Relaxed structures from a DFT study of Sr on Si's site in Si3N4 (P31c)

They can include metastable forms and reference structures, such as a clean host or a free molecule. Learned potentials proposed many of the starting structures, and made any amorphous part.

A periodic cell (N48Si35Sr, charge -2), relaxed in r2SCAN:
84
Lattice="3.8763 -6.7139 5.6197 -7.7525 0 5.6197 -3.8763 -6.7139 -5.6197" pbc="T T T"
N -3.845 -6.711 -4.005
N -2.67 -8.841 -2.617
N -6.333 -6.726 -2.568
N -2.615 -4.56 -2.616
N -1.586 -11.284 -1.467
N -4.994 -9.316 -1.279
N -1.015 -6.346 -1.28
N -1.124 -2.638 -1.289
Si -3.499 -8.312 -1.174
N -3.877 -6.624 -1.23
N -8.778 -6.398 -1.246
Si -5.499 -6.111 -1.162
Si -2.537 -5.541 -1.197
N -5.627 -4.387 -1.153
Si -6.18 -9.549 -0.013
Si -0.205 -7.313 -0.036
Si -7.954 -7.245 0.016
Si -2.265 -2.893 -0.006
Si -5.218 -3.259 0.051
Sr -3.34 -10.988 0.173
N -2.748 -8.675 0.225
N -6.296 -6.756 0.225
N -2.645 -4.564 0.225
N -5.552 -9.032 1.546
N -8.747 -7.03 1.543
N -1.017 -6.989 1.515
N -1.656 -2.298 1.521
Si 0.245 -11.671 1.624
Si -10.297 -7.828 1.636
Si -2.53 -7.831 1.61
N -4.992 -4.06 1.567
Si -1.596 -0.545 1.638
N -1.245 -10.977 1.696
Si -5.466 -7.278 1.662
N -3.862 -6.669 1.704
Si -3.529 -4.997 1.654
N -7.722 -4.468 2.478
N 0.051 -4.476 2.509
N -3.857 -11.171 2.6
Si -7.956 -6.156 2.823
Si -0.177 -6.186 2.771
Si -6.16 -3.819 2.808
Si 1.667 -3.819 2.822
Si -9.091 -3.431 2.76
Si -1.289 -3.426 2.795
Si -4.084 -12.876 2.867
Si -2.229 -10.503 2.908
Si -5.226 -10.134 2.871
N -6.47 -11.327 3.028
N 1.392 -6.87 3.016
N -6.3 -6.66 3.031
N -2.59 -4.57 3.032
N -6.505 -2.129 3.02
N -2.625 -8.81 3.056
Si 2.304 -6.2 4.336
N -5.528 -4.375 4.329
N -4.981 -9.336 4.368
N -0.977 -6.367 4.359
Si -2.537 -5.573 4.443
Si -7.405 -1.724 4.445
Si -6.457 -12.282 4.486
Si -3.542 -8.4 4.462
N -3.852 -6.688 4.481
Si -5.495 -6.112 4.474
N -7.644 -8.837 5.119
N 0.022 -8.971 5.31
N -3.861 -2.209 5.267
Si -6.268 -9.57 5.583
Si -0.199 -7.307 5.612
Si -5.202 -3.25 5.597
N 1.444 -6.747 5.805
N -2.592 -4.551 5.842
N -6.478 -2.114 5.827
N -6.525 -11.284 5.855
N -2.584 -8.774 5.853
N -6.316 -6.611 5.875
N -5.507 -9.028 7.104
N -4.974 -4.035 7.108
Si -5.504 -7.306 7.222
N -0.995 -6.983 7.155
Si -2.544 -7.799 7.277
N -3.862 -6.685 7.271
Si -3.542 -4.983 7.272
N -3.829 -6.765 10.058

A periodic cell (N48Si35Sr), relaxed in r2SCAN:
84
Lattice="3.8763 -6.7139 5.6197 -7.7525 0 5.6197 -3.8763 -6.7139 -5.6197" pbc="T T T"
N -3.851 -6.682 -4.009
N -2.646 -8.838 -2.637
N -6.342 -6.721 -2.572
N -2.65 -4.534 -2.618
N -1.581 -11.242 -1.466
N -1.148 -6.417 -1.323
N -1.125 -2.636 -1.255
N -4.932 -9.322 -1.246
Si -3.485 -8.284 -1.241
N -3.922 -6.634 -1.216
N -8.8 -6.38 -1.245
Si -5.542 -6.116 -1.156
Si -2.623 -5.51 -1.214
N -5.62 -4.391 -1.151
Si -6.177 -9.557 -0.016
Si -0.898 -7.539 -0.043
Si -7.985 -7.26 0.002
Si -2.271 -2.886 0.016
N -2.409 -8.477 0.111
Si -5.214 -3.266 0.067
Sr -3.307 -10.949 0.176
N -6.332 -6.768 0.219
N -2.67 -4.562 0.225
N -5.473 -9.042 1.516
N -8.768 -7.025 1.527
N -1.655 -2.285 1.538
Si 0.225 -11.638 1.62
Si -10.309 -7.816 1.608
Si -5.507 -7.288 1.641
N -1.104 -6.94 1.574
N -5.014 -4.076 1.584
Si -1.604 -0.534 1.635
N -1.244 -10.892 1.67
Si -2.59 -7.782 1.713
N -3.908 -6.674 1.686
Si -3.544 -4.988 1.662
N -7.733 -4.519 2.546
N 0.045 -4.472 2.486
N -3.852 -11.19 2.588
Si -7.987 -6.2 2.834
Si -0.178 -6.169 2.777
Si -6.175 -3.85 2.837
Si 1.654 -3.834 2.79
Si -9.067 -3.469 2.839
Si -1.288 -3.422 2.795
Si -4.096 -12.888 2.864
Si -2.233 -10.524 2.92
Si -5.205 -10.15 2.857
N -6.487 -11.291 3.017
N -2.661 -8.836 3.046
N 1.399 -6.84 2.992
N -6.345 -6.739 3.02
N -2.596 -4.556 3.038
N -6.508 -2.153 3.035
Si 2.302 -6.174 4.341
N -4.944 -9.362 4.366
N -0.966 -6.354 4.363
Si -5.501 -6.206 4.424
Si -2.529 -5.569 4.442
N -5.574 -4.459 4.367
Si -6.474 -12.255 4.465
Si -3.521 -8.4 4.477
N -3.835 -6.695 4.45
Si -7.407 -1.716 4.452
N 0.021 -8.968 5.326
N -3.867 -2.233 5.268
N -7.127 -8.224 5.393
Si -0.203 -7.3 5.619
Si -5.215 -3.284 5.591
Si -6.064 -9.567 5.665
N -6.61 -11.183 5.809
N -6.262 -7.044 5.751
N 1.436 -6.718 5.804
N -2.582 -4.554 5.841
N -6.474 -2.12 5.822
N -2.581 -8.784 5.856
N -4.998 -4.094 7.088
N -5.386 -9.084 7.177
N -1.003 -6.989 7.16
Si -2.536 -7.82 7.287
Si -5.462 -7.375 7.272
N -3.858 -6.696 7.269
Si -3.537 -4.996 7.256
N -3.834 -6.747 10.059

A periodic cell (N48Si35Sr, charge +2), relaxed in r2SCAN:
84
Lattice="3.8763 -6.7139 5.6197 -7.7525 0 5.6197 -3.8763 -6.7139 -5.6197" pbc="T T T"
N -3.848 -6.686 -4.003
N -2.685 -8.856 -2.69
N -6.302 -6.724 -2.566
N -2.632 -4.562 -2.61
N -1.595 -11.236 -1.444
N -4.959 -9.347 -1.257
Si -3.552 -8.342 -1.341
N -0.993 -6.28 -1.285
N -1.115 -2.642 -1.251
N -3.851 -6.682 -1.181
N -8.769 -6.395 -1.245
Si -2.578 -5.517 -1.192
N -5.574 -4.409 -1.166
Si -5.5 -6.131 -1.148
N -1.169 -8.503 -0.524
Si -6.184 -9.566 -0.011
Si -7.957 -7.27 0.006
Si -2.264 -2.89 0.019
N -2.347 -8.536 0.052
Si -0.278 -7.042 0.083
Si -5.196 -3.277 0.055
Sr -3.377 -11.019 0.175
N -6.295 -6.779 0.224
N -2.642 -4.572 0.233
N -5.444 -9.055 1.509
N -8.753 -7.025 1.53
N -1.656 -2.297 1.537
Si 0.225 -11.657 1.636
N -1.216 -10.851 1.632
Si -10.3 -7.813 1.585
Si -5.457 -7.303 1.639
N -1.009 -6.91 1.608
N -5.002 -4.09 1.57
Si -1.594 -0.553 1.633
Si -2.484 -7.75 1.722
N -3.841 -6.702 1.655
Si -3.531 -4.993 1.66
N -7.726 -4.479 2.468
N 0.054 -4.477 2.51
N -3.829 -11.194 2.612
Si -5.205 -10.178 2.823
Si -7.937 -6.164 2.772
Si -6.157 -3.825 2.814
Si 1.666 -3.838 2.789
Si -1.296 -3.443 2.779
Si -4.063 -12.908 2.87
Si -2.198 -10.535 2.909
Si -0.148 -6.144 2.871
Si -9.07 -3.468 2.873
N -6.48 -11.313 3.014
N -2.624 -8.833 3.027
N 1.418 -6.844 3.012
N -6.312 -6.735 3.015
N -2.591 -4.58 3.039
N -6.516 -2.143 3.014
N -4.965 -9.322 4.341
N -5.575 -4.429 4.345
Si -6.449 -12.315 4.427
N -0.973 -6.365 4.4
Si -5.499 -6.159 4.43
Si 2.318 -6.171 4.359
Si -7.397 -1.722 4.442
Si -3.481 -8.367 4.45
N -3.853 -6.692 4.457
Si -2.535 -5.567 4.454
N 0.03 -8.979 5.317
N -3.858 -2.235 5.274
Si -0.186 -7.322 5.636
Si -5.211 -3.276 5.589
Si -5.684 -9.862 5.736
N -6.53 -11.274 5.823
N -2.589 -8.803 5.843
N -6.342 -6.868 5.79
N 1.448 -6.727 5.811
N -2.576 -4.559 5.849
N -6.463 -2.111 5.806
N -4.994 -4.095 7.086
N -5.459 -9.066 7.172
Si -5.482 -7.322 7.247
N -0.986 -6.999 7.167
N -3.864 -6.707 7.243
Si -2.529 -7.815 7.275
Si -3.541 -5.002 7.251
N -3.829 -6.757 10.053

A periodic cell (N48Si35Sr, charge +2, atomic moments summing to 1.4 μB), relaxed in r2SCAN:
84
Lattice="3.8763 -6.7139 5.6197 -7.7525 0 5.6197 -3.8763 -6.7139 -5.6197" pbc="T T T"
N -3.843 -6.687 -4.006
N -2.614 -8.822 -2.649
N -6.309 -6.719 -2.575
N -2.629 -4.553 -2.609
N -1.615 -11.234 -1.455
N -4.935 -9.319 -1.252
Si -3.497 -8.306 -1.29
N -8.768 -6.394 -1.255
N -1.01 -6.312 -1.311
N -1.116 -2.629 -1.252
N -3.861 -6.656 -1.191
Si -5.5 -6.123 -1.159
Si -2.563 -5.523 -1.193
N -5.587 -4.4 -1.173
N -1.073 -8.797 -0.271
Si -6.177 -9.546 -0.017
Si -7.951 -7.261 -0.001
Si -0.316 -7.127 0.019
Si -2.261 -2.891 0.021
N -2.396 -8.607 0.103
Si -5.199 -3.278 0.051
Sr -3.429 -11.029 0.193
N -6.292 -6.775 0.214
N -2.629 -4.571 0.233
N -5.456 -9.045 1.514
N -8.752 -7.006 1.513
N -1.647 -2.29 1.537
Si 0.229 -11.66 1.645
N -1.232 -10.891 1.626
Si -10.287 -7.802 1.592
Si -5.463 -7.291 1.635
N -1.014 -6.924 1.572
N -4.995 -4.087 1.568
Si -1.59 -0.545 1.635
Si -2.5 -7.773 1.696
N -3.842 -6.702 1.655
Si -3.524 -4.994 1.651
N -7.724 -4.467 2.462
N 0.061 -4.455 2.53
N -3.841 -11.185 2.613
Si -5.213 -10.166 2.827
Si -7.946 -6.151 2.772
Si -0.163 -6.139 2.838
Si -6.155 -3.822 2.81
Si 1.671 -3.799 2.764
Si -1.298 -3.417 2.795
Si -4.065 -12.902 2.862
Si -2.207 -10.532 2.901
Si -9.068 -3.461 2.872
N -6.49 -11.305 3.018
N -2.623 -8.83 3.028
N 1.426 -6.797 2.999
N -6.318 -6.723 3.008
N -2.582 -4.573 3.034
N -6.507 -2.135 3.018
N -4.971 -9.317 4.345
N -5.578 -4.428 4.345
Si -6.436 -12.309 4.431
Si -3.481 -8.365 4.449
N -0.976 -6.368 4.378
Si -5.511 -6.161 4.429
Si 2.327 -6.194 4.37
Si -2.539 -5.565 4.447
Si -7.392 -1.721 4.447
N -3.857 -6.688 4.456
N 0.032 -8.979 5.317
N -3.857 -2.229 5.264
Si -0.193 -7.323 5.623
Si -5.208 -3.271 5.582
Si -5.706 -9.843 5.739
N -6.535 -11.268 5.824
N -2.587 -8.798 5.843
N -6.366 -6.9 5.767
N 1.447 -6.729 5.803
N -2.566 -4.549 5.84
N -6.466 -2.114 5.82
N -4.986 -4.089 7.083
N -5.473 -9.053 7.179
Si -5.489 -7.311 7.227
N -0.992 -6.985 7.153
N -3.867 -6.7 7.237
Si -3.531 -4.998 7.241
Si -2.531 -7.811 7.273
N -3.819 -6.75 10.053

A periodic cell (N48Si35Sr, charge +4), relaxed in r2SCAN:
84
Lattice="3.8763 -6.7139 5.6197 -7.7525 0 5.6197 -3.8763 -6.7139 -5.6197" pbc="T T T"
N -3.873 -6.667 -4.007
N -2.723 -8.797 -2.64
N -6.354 -6.718 -2.562
N -2.662 -4.508 -2.562
N -1.069 -6.342 -1.304
N -4.972 -9.359 -1.208
Si -3.539 -8.306 -1.153
N -3.914 -6.633 -1.224
N -8.777 -6.395 -1.249
Si -5.534 -6.101 -1.158
Si -2.62 -5.53 -1.173
N -5.655 -4.389 -1.214
N -1.234 -2.357 -1.23
Sr -3.072 -11.05 -0.055
Si -6.167 -9.564 0.041
Si -7.926 -7.225 0.006
Si -0.336 -7.04 0.044
Si -5.268 -3.305 0.038
Si -2.359 -2.905 0.123
N -2.598 -8.647 0.164
N -6.303 -6.732 0.239
N -2.616 -4.586 0.265
N -8.761 -6.964 1.514
N -5.026 -4.117 1.546
N -1.23 -10.872 1.58
N -5.567 -9.026 1.579
Si -2.563 -7.852 1.621
N -1.013 -7.003 1.581
N -1.668 -2.31 1.591
Si 0.218 -11.639 1.667
Si -10.288 -7.698 1.683
Si -5.484 -7.281 1.657
N -3.872 -6.702 1.704
Si -3.556 -5.029 1.678
Si -1.611 -0.562 1.703
Si 1.256 -3.502 2.031
N -3.866 -11.193 2.462
N -0.016 -4.469 2.542
N -7.766 -4.41 2.58
Si -4.096 -12.883 2.841
Si -2.247 -10.514 2.842
Si -5.226 -10.186 2.807
Si -7.971 -6.12 2.805
Si -6.137 -3.849 2.814
Si -0.202 -6.178 2.856
Si -9.129 -3.403 2.893
Si -1.406 -3.421 2.888
N -2.631 -8.83 3.041
N 1.429 -6.768 3.008
N -6.356 -6.696 3.026
N -6.52 -11.341 3.054
N -2.647 -4.589 3.076
N -6.45 -2.164 3.09
N -8.288 -9.665 4.106
N -5.525 -4.44 4.327
N -4.962 -9.372 4.354
Si -3.489 -8.39 4.446
Si 2.287 -7.183 4.395
N -0.989 -6.351 4.406
Si -5.507 -6.169 4.426
Si -6.446 -12.343 4.465
N -3.878 -6.721 4.501
Si -2.579 -5.583 4.483
Si -7.253 -1.804 4.538
N -8.046 -8.856 4.841
N -0.027 -8.995 5.33
N -3.841 -2.194 5.282
Si -5.043 -3.348 5.548
Si -0.285 -7.34 5.667
Si -5.62 -9.918 5.772
N -6.395 -6.785 5.794
N 1.416 -6.84 5.821
N -6.512 -11.311 5.861
N -2.641 -8.829 5.885
N -2.678 -4.551 5.865
N -6.497 -2.342 6.027
N -5.041 -4.162 7.088
N -5.509 -9.03 7.184
Si -5.511 -7.281 7.187
N -1.043 -7.009 7.184
Si -2.558 -7.844 7.31
N -3.888 -6.736 7.293
Si -3.565 -5.043 7.29
N -3.795 -6.852 10.122

A periodic cell (N48Si35Sr, charge -1, atomic moments summing to 0.7 μB), relaxed in r2SCAN:
84
Lattice="3.8763 -6.7139 5.6197 -7.7525 0 5.6197 -3.8763 -6.7139 -5.6197" pbc="T T T"
N -3.853 -6.71 -4.001
N -2.661 -8.84 -2.626
N -6.336 -6.722 -2.567
N -2.624 -4.562 -2.609
N -1.574 -11.26 -1.459
N -4.969 -9.317 -1.258
N -1.036 -6.35 -1.287
N -1.133 -2.635 -1.279
Si -3.472 -8.304 -1.187
N -3.885 -6.631 -1.222
N -8.785 -6.399 -1.243
Si -5.507 -6.117 -1.157
Si -2.56 -5.536 -1.191
N -5.622 -4.391 -1.151
Si -6.178 -9.552 -0.01
Si -7.962 -7.252 0.015
Si -0.309 -7.272 -0.002
Si -2.271 -2.892 0.006
Si -5.22 -3.262 0.056
Sr -3.328 -10.956 0.185
N -2.572 -8.621 0.164
N -6.306 -6.761 0.225
N -2.647 -4.566 0.232
N -5.522 -9.034 1.54
N -8.758 -7.026 1.539
N -1.66 -2.297 1.531
Si 0.236 -11.679 1.641
Si -10.303 -7.828 1.626
Si -2.539 -7.827 1.62
N -1.023 -6.988 1.558
N -5.001 -4.066 1.573
Si -1.604 -0.547 1.641
N -1.233 -10.934 1.691
Si -5.473 -7.278 1.656
N -3.866 -6.676 1.695
Si -3.534 -4.995 1.66
N -7.731 -4.47 2.484
N 0.047 -4.473 2.517
N -3.857 -11.178 2.608
Si -7.966 -6.156 2.813
Si -0.177 -6.171 2.803
Si -6.169 -3.822 2.813
Si 1.662 -3.82 2.816
Si -9.094 -3.441 2.79
Si -1.29 -3.42 2.805
Si -4.09 -12.884 2.871
Si -2.23 -10.51 2.918
Si -5.226 -10.144 2.862
N -6.481 -11.322 3.03
N -2.651 -8.819 3.047
N 1.395 -6.847 3.016
N -6.318 -6.682 3.026
N -2.593 -4.568 3.039
N -6.518 -2.133 3.02
Si 2.305 -6.184 4.346
N -5.552 -4.392 4.339
N -5.001 -9.327 4.366
N -0.985 -6.366 4.372
Si -2.546 -5.572 4.449
Si -7.411 -1.724 4.447
Si -6.462 -12.292 4.477
Si -3.543 -8.395 4.464
N -3.866 -6.689 4.479
Si -5.512 -6.128 4.46
N -7.584 -8.811 5.097
N 0.019 -8.969 5.319
N -3.862 -2.218 5.274
Si -6.182 -9.624 5.622
Si -0.203 -7.304 5.622
Si -5.209 -3.259 5.598
N -6.353 -6.718 5.832
N 1.438 -6.732 5.81
N -2.594 -4.553 5.846
N -6.48 -2.115 5.824
N -6.548 -11.287 5.854
N -2.594 -8.78 5.851
N -5.52 -9.037 7.127
N -4.989 -4.058 7.104
Si -5.513 -7.312 7.23
N -1.004 -6.984 7.161
Si -2.55 -7.804 7.276
N -3.876 -6.691 7.263
Si -3.547 -4.988 7.268
N -3.836 -6.764 10.059

A periodic cell (N48Si35Sr, charge +1, atomic moments summing to 0.7 μB), relaxed in r2SCAN:
84
Lattice="3.8763 -6.7139 5.6197 -7.7525 0 5.6197 -3.8763 -6.7139 -5.6197" pbc="T T T"
N -3.851 -6.677 -4.012
N -2.628 -8.821 -2.637
N -6.343 -6.716 -2.57
N -2.661 -4.525 -2.622
N -1.151 -6.412 -1.319
N -1.13 -2.62 -1.254
N -4.93 -9.31 -1.24
Si -3.479 -8.272 -1.236
N -3.919 -6.629 -1.217
N -8.796 -6.375 -1.241
Si -5.537 -6.111 -1.154
Si -2.624 -5.504 -1.218
N -5.62 -4.386 -1.159
Si -6.18 -9.543 -0.009
Si -0.9 -7.531 -0.041
Si -7.976 -7.248 0.007
Si -2.269 -2.891 0.02
N -2.401 -8.486 0.108
Si -5.216 -3.268 0.067
Sr -3.4 -10.951 0.199
N -6.325 -6.76 0.222
N -2.661 -4.565 0.226
N -5.475 -9.039 1.523
N -8.767 -7.005 1.525
N -1.647 -2.285 1.541
Si 0.213 -11.638 1.626
Si -10.3 -7.796 1.602
Si -5.503 -7.281 1.646
N -1.102 -6.934 1.581
N -5.011 -4.076 1.583
N -1.264 -10.891 1.651
Si -2.588 -7.785 1.711
N -3.901 -6.676 1.684
Si -3.543 -4.989 1.66
Si -1.599 -0.536 1.652
N -7.737 -4.508 2.544
N 0.057 -4.468 2.544
N -3.866 -11.186 2.593
Si 1.648 -3.783 2.718
Si -7.987 -6.188 2.84
Si -0.19 -6.183 2.792
Si -6.174 -3.849 2.833
Si -9.072 -3.464 2.842
Si -1.306 -3.405 2.812
Si -4.095 -12.891 2.87
Si -2.246 -10.526 2.919
Si -5.22 -10.137 2.87
N -6.517 -11.275 3.031
N -2.664 -8.839 3.046
N 1.408 -6.819 2.996
N -6.346 -6.733 3.022
N -2.588 -4.559 3.038
N -6.507 -2.151 3.036
N 2.199 -4.583 4.12
N -4.948 -9.36 4.379
N -0.967 -6.357 4.373
Si 2.309 -6.268 4.373
Si -5.5 -6.202 4.422
Si -2.535 -5.569 4.443
N -5.567 -4.455 4.363
Si -6.456 -12.256 4.468
Si -3.522 -8.396 4.478
N -3.834 -6.693 4.453
Si -7.397 -1.726 4.456
N 0.023 -8.971 5.332
N -3.862 -2.22 5.266
N -7.128 -8.215 5.394
Si -0.217 -7.314 5.63
Si -5.205 -3.273 5.571
Si -6.076 -9.557 5.67
N -6.653 -11.173 5.795
N -6.264 -7.032 5.754
N 1.427 -6.721 5.818
N -2.571 -4.548 5.84
N -6.472 -2.121 5.832
N -2.58 -8.781 5.856
N -4.988 -4.085 7.076
N -5.403 -9.073 7.185
N -1.007 -6.982 7.166
Si -3.526 -4.998 7.246
Si -2.539 -7.82 7.289
Si -5.454 -7.365 7.259
N -3.855 -6.69 7.273
N -3.821 -6.747 10.065

A periodic cell (N48Si35Sr, charge +3, atomic moments summing to 0.7 μB), relaxed in r2SCAN:
84
Lattice="3.8763 -6.7139 5.6197 -7.7525 0 5.6197 -3.8763 -6.7139 -5.6197" pbc="T T T"
N -3.871 -6.695 -4.009
N -2.678 -8.797 -2.682
N -6.35 -6.74 -2.564
N -2.651 -4.535 -2.603
N -1.029 -6.339 -1.306
N -1.232 -2.365 -1.29
N -4.932 -9.363 -1.226
Si -3.5 -8.319 -1.247
N -3.872 -6.66 -1.209
N -8.791 -6.399 -1.246
Si -5.509 -6.127 -1.164
Si -2.561 -5.537 -1.204
N -5.652 -4.42 -1.194
N -1.27 -9.472 -0.419
Sr -3.109 -11.126 -0.027
Si -6.144 -9.571 0.025
Si -7.915 -7.219 -0.005
Si -0.235 -7.113 0.009
Si -5.265 -3.319 0.033
N -2.391 -8.651 0.065
Si -2.34 -2.914 0.072
N -6.277 -6.757 0.225
N -2.598 -4.591 0.235
N -5.518 -9.041 1.546
N -8.742 -6.963 1.501
N -4.999 -4.141 1.532
Si 0.2 -11.661 1.64
Si -10.267 -7.698 1.644
Si -5.456 -7.299 1.644
N -0.982 -6.961 1.569
N -3.814 -6.756 1.626
Si -3.525 -5.053 1.64
N -1.666 -2.329 1.564
N -1.291 -10.972 1.66
Si -2.462 -7.846 1.661
Si -1.61 -0.579 1.689
Si 1.3 -3.507 2.009
N -3.905 -11.201 2.514
N 0.014 -4.454 2.515
N -7.75 -4.413 2.557
Si -9.141 -3.407 2.747
Si -5.258 -10.163 2.849
Si -0.166 -6.162 2.836
Si -7.948 -6.122 2.804
Si -6.128 -3.861 2.79
Si -4.105 -12.898 2.854
Si -2.292 -10.551 2.886
Si -1.384 -3.436 2.857
N -2.66 -8.855 3.041
N -6.308 -6.667 2.998
N 1.464 -6.726 3.005
N -6.553 -11.317 3.062
N -2.623 -4.609 3.05
N -6.427 -2.173 3.064
N -5.481 -4.423 4.296
N -5.076 -9.321 4.358
Si 2.309 -7.187 4.378
N -0.962 -6.357 4.387
Si -5.474 -6.148 4.416
Si -6.464 -12.306 4.489
Si -3.572 -8.437 4.465
N -3.854 -6.731 4.47
Si -2.557 -5.601 4.466
Si -7.254 -1.818 4.498
N -0.023 -9.014 5.309
N -7.828 -8.808 5.299
N -3.814 -2.193 5.263
Si -5.025 -3.34 5.521
Si -6.266 -9.611 5.597
Si -0.278 -7.363 5.648
N -6.627 -11.271 5.833
N 1.426 -6.871 5.805
N -6.327 -6.676 5.81
N -2.649 -4.561 5.847
N -2.625 -8.83 5.863
N -6.486 -2.344 5.996
N -5.604 -9.004 7.108
N -5.005 -4.147 7.06
Si -5.49 -7.281 7.177
N -1.024 -7.021 7.171
Si -2.547 -7.852 7.289
N -3.861 -6.738 7.281
Si -3.546 -5.044 7.285
N -3.777 -6.868 10.112

A periodic cell (N48Si35Sr, charge -2), relaxed in r2SCAN:
84
Lattice="3.8763 -6.7139 5.6197 -7.7525 0 5.6197 -3.8763 -6.7139 -5.6197" pbc="T T T"
N -3.899 -6.72 -4.005
N -2.638 -8.787 -2.595
N -6.36 -6.685 -2.606
N -2.664 -4.562 -2.61
N -1.595 -11.116 -1.317
N -5.128 -9.235 -1.315
N -8.83 -6.426 -1.292
N -1.05 -6.381 -1.302
N -5.572 -4.444 -1.261
N -1.212 -2.603 -1.299
N -3.887 -6.719 -1.209
Si -5.51 -6.17 -1.152
Si -2.59 -5.6 -1.154
Si -3.557 -8.434 -1.111
Si -1.475 -9.967 0.017
Si -6.214 -9.585 -0.021
Si -8.009 -7.275 -0.018
Si -0.265 -7.188 0.038
Si -5.305 -3.27 0.005
Si -2.341 -2.893 0.007
N -2.782 -9.028 0.178
N -6.39 -6.76 0.189
N -2.7 -4.551 0.194
N -5.659 -9.03 1.523
N -8.819 -6.997 1.501
N -0.895 -6.801 1.505
N -5.021 -3.977 1.549
N -1.731 -2.281 1.509
Si 0.284 -11.748 1.615
N -1.209 -10.863 1.551
Si -10.332 -7.833 1.632
Si -5.487 -7.276 1.619
N -4.015 -6.617 1.637
Si -3.599 -5.062 1.627
Si -1.659 -0.555 1.63
N -3.968 -11.231 2.483
N -7.747 -4.489 2.472
N 0.024 -4.317 2.552
Si -0.219 -5.977 2.738
Si -4.135 -12.899 2.815
Si -2.433 -10.58 2.831
Si -5.269 -10.125 2.787
Sr -0.256 -8.787 2.785
Si -7.986 -6.189 2.8
Si -6.177 -3.811 2.795
Si 1.615 -3.742 2.837
Si -9.069 -3.462 2.789
Si -1.396 -3.374 2.821
N -6.544 -11.303 3.015
N -6.387 -6.741 3.019
N 1.423 -6.65 2.998
N -2.628 -4.569 2.999
N -6.592 -2.131 3.036
N -2.623 -8.976 3.171
N -5.096 -9.313 4.324
N -0.996 -6.367 4.313
N -5.587 -4.413 4.321
Si -6.467 -12.289 4.434
Si -3.561 -8.436 4.401
N -3.866 -6.721 4.447
Si -5.494 -6.166 4.381
Si 2.249 -6.107 4.425
Si -2.571 -5.597 4.389
Si -7.473 -1.698 4.454
N -0.043 -8.918 5.291
N -3.932 -2.246 5.278
N -7.812 -8.928 5.443
Si -6.223 -9.575 5.599
Si -0.238 -7.205 5.621
Si -5.263 -3.287 5.599
N -6.558 -11.282 5.829
N -6.291 -6.759 5.765
N 1.409 -6.704 5.816
N -2.683 -4.577 5.794
N -6.551 -2.131 5.831
N -2.705 -8.835 5.873
N -1.049 -7.038 7.149
N -5.046 -4.08 7.138
N -5.584 -9.009 7.161
Si -5.497 -7.236 7.206
Si -3.565 -4.99 7.23
Si -2.59 -7.843 7.261
N -3.872 -6.69 7.266
N -3.89 -6.718 10.076

A periodic cell (N48Si35Sr, atomic moments summing to 1.4 μB), relaxed in r2SCAN:
84
Lattice="3.8763 -6.7139 5.6197 -7.7525 0 5.6197 -3.8763 -6.7139 -5.6197" pbc="T T T"
N -3.897 -6.721 -3.956
N -2.649 -8.781 -2.586
N -6.351 -6.685 -2.584
N -2.661 -4.56 -2.594
N -1.658 -11.101 -1.292
N -5.096 -9.269 -1.306
N -8.825 -6.418 -1.281
N -1.045 -6.385 -1.3
N -5.565 -4.427 -1.268
N -1.214 -2.597 -1.297
Si -3.589 -8.41 -1.166
N -3.882 -6.709 -1.085
Si -5.527 -6.144 -1.142
Si -2.564 -5.579 -1.143
Si -1.395 -10.005 0.027
Si -6.22 -9.603 -0.023
Si -8.01 -7.274 -0.017
Si -0.24 -7.172 0.038
Si -5.308 -3.26 0.008
Si -2.334 -2.874 0.011
N -2.83 -9.108 0.174
N -6.376 -6.756 0.207
N -2.695 -4.544 0.21
N -5.649 -9.043 1.519
N -8.81 -7.001 1.508
N -0.913 -6.839 1.498
N -5.032 -4.004 1.542
N -1.728 -2.277 1.52
Si 0.297 -11.754 1.629
N -1.196 -10.86 1.558
Si -10.326 -7.829 1.626
Si -5.541 -7.317 1.629
N -3.976 -6.651 1.622
Si -3.586 -4.997 1.634
Si -1.661 -0.551 1.641
N -3.968 -11.242 2.476
N -7.748 -4.485 2.472
N 0.021 -4.329 2.522
Si -0.226 -5.992 2.724
Si -4.136 -12.908 2.82
Si -2.44 -10.585 2.824
Si -5.269 -10.143 2.794
Sr -0.227 -8.798 2.817
Si -7.989 -6.176 2.795
Si -6.185 -3.804 2.799
Si 1.604 -3.743 2.821
Si -9.064 -3.453 2.79
Si -1.384 -3.385 2.803
N -6.554 -11.305 3.019
N -6.374 -6.724 3.012
N 1.419 -6.644 2.995
N -2.63 -4.569 3
N -6.598 -2.127 3.027
N -2.637 -8.969 3.114
N -5.098 -9.316 4.322
N -3.87 -6.717 4.322
N -0.992 -6.375 4.306
N -5.587 -4.403 4.321
Si -6.466 -12.29 4.438
Si -3.562 -8.45 4.371
Si -5.501 -6.144 4.385
Si 2.232 -6.115 4.433
Si -2.555 -5.599 4.388
Si -7.474 -1.688 4.451
N -0.043 -8.918 5.311
N -3.92 -2.243 5.276
N -7.817 -8.917 5.43
Si -6.216 -9.576 5.602
Si -0.241 -7.201 5.634
Si -5.262 -3.278 5.6
N -6.577 -11.276 5.831
N -2.704 -8.819 5.847
N -6.282 -6.75 5.764
N 1.408 -6.705 5.828
N -2.688 -4.588 5.791
N -6.547 -2.12 5.829
N -5.044 -4.069 7.142
N -5.595 -9.006 7.162
Si -5.497 -7.237 7.209
N -1.052 -7.039 7.156
N -3.876 -6.691 7.228
Si -3.57 -4.992 7.231
Si -2.592 -7.84 7.251
N -3.901 -6.706 10.079
